ScCo4Al8 (I4/mmm)

The starting structure is that of ScFe4Al8 (I4/mmm), with Fe replaced by Co.

VASP relaxed the cell in PBEsol, with PBE PAW potentials (Al, Sc_sv, Co), a 450 eV cutoff, Gaussian smearing of 0.1 eV. A copy was also relaxed with the machine-learned potential PET-OMat-S.

Computing times, on virtual CPUs of a shared server
Method | k-points | One run
PBEsol (VASP) | 8×8×8 | 3.9 min on 2 CPUs
PET-OMat-S | n/a | under 1 s on 1 CPU
One run is the wall time to compute the 13-atom cell from scratch, at fixed geometry with those k-points, plus any analysis of its bands, orbitals and charges, which differs between methods.

The density of states is a broadened average over interpolated bands, and can be 20% or more from the value at the Fermi level itself. The properties listed below are for a state with no moment on Co. The k-mesh alone can make changes of about 3% in the density of states, so its trend here is hardly resolved.

The crystal is tetragonal (I4/mmm). Its primitive cell in POSCAR format:
ScCo4Al8
1.0
4.4617 4.6278 0
-6.4283 -0.0001 0
0.9833 -2.3138 5.9163
Al Sc Co
8 1 4
Direct
0 0.6658 0.6658
0.6658 0 0.6658
0.3342 0 0.3342
0 0.3342 0.3342
0.5 0.7209 0.2209
0.5 0.2791 0.7791
0.2791 0.5 0.7791
0.7209 0.5 0.2209
0 0 0
0 0.5 0
0.5 0 0
0.5 0.5 0.5
0 0 0.5

Property | Method and value
Formation energy (eV/atom) | PBEsol gives −0.530, PET-OMat-S gives −0.510
Volume per atom (Å³) | PBEsol gives 13.54, PET-OMat-S gives 13.90
Bulk modulus (GPa) | PET-OMat-S gives 128
Density of states within 0.4 eV of E_F (states/eV per atom) | PBEsol gives 0.65

It has no band gap in PBEsol.

At 0 K, PET-OMat-S finds no imaginary vibration at the zone centre.